Relaxed structures: HfZrO4

A uniaxial stress strained HfZrO4 along [001]. Positive strain is tensile. Indices refer to the conventional cell of the ordered crystal (Pc). The atoms and the rest of the lattice relaxed, so that the only stress is the imposed one.

HfZrO4 (Pc), -0.5% uniaxial strain along [001], relaxed in PBE (VASP):
{"group": "Pc", "cell": {"a": 5.109, "b": 5.082, "c": 5.268, "beta": 90.21}, "sites": [["Hf", "2a", 0.2405, 0.2672, 0.9664], ["O", "2a", 0.3824, 0.064, 0.6391], ["O", "2a", 0.4869, 0.4636, 0.2685], ["O", "2a", 0.8854, 0.0701, 0.869], ["O", "2a", 0.991, 0.4635, 0.2278], ["Zr", "2a", 0.7399, 0.2652, 0.5293]]}

HfZrO4 (Pc), +0.5% uniaxial strain along [001], relaxed in PBE (VASP):
{"group": "Pc", "cell": {"a": 5.101, "b": 5.068, "c": 5.321, "beta": 90.19}, "sites": [["Hf", "2a", 0.2398, 0.267, 0.9659], ["O", "2a", 0.3825, 0.063, 0.6394], ["O", "2a", 0.4875, 0.4644, 0.2712], ["O", "2a", 0.8855, 0.069, 0.8686], ["O", "2a", 0.9915, 0.4645, 0.2251], ["Zr", "2a", 0.7392, 0.2652, 0.5298]]}

HfZrO4 (Pc), +1% uniaxial strain along [001], relaxed in PBE (VASP):
{"group": "Pc", "cell": {"a": 5.098, "b": 5.061, "c": 5.348, "beta": 90.18}, "sites": [["Hf", "2a", 0.2393, 0.2668, 0.9656], ["O", "2a", 0.3827, 0.0624, 0.6396], ["O", "2a", 0.4878, 0.465, 0.2728], ["O", "2a", 0.8857, 0.0683, 0.8685], ["O", "2a", 0.9918, 0.4652, 0.2235], ["Zr", "2a", 0.7387, 0.2652, 0.5301]]}

HfZrO4 (Pc), +1% uniaxial strain along [001], other dimensions held, relaxed in PBE (VASP):
{"group": "Pc", "cell": {"a": 5.105, "b": 5.075, "c": 5.348, "beta": 90.2}, "sites": [["Hf", "2a", 0.2388, 0.2665, 0.9658], ["O", "2a", 0.3836, 0.0615, 0.6402], ["O", "2a", 0.4873, 0.4659, 0.2737], ["O", "2a", 0.8867, 0.0673, 0.868], ["O", "2a", 0.9914, 0.4662, 0.2224], ["Zr", "2a", 0.7382, 0.2648, 0.5299]]}
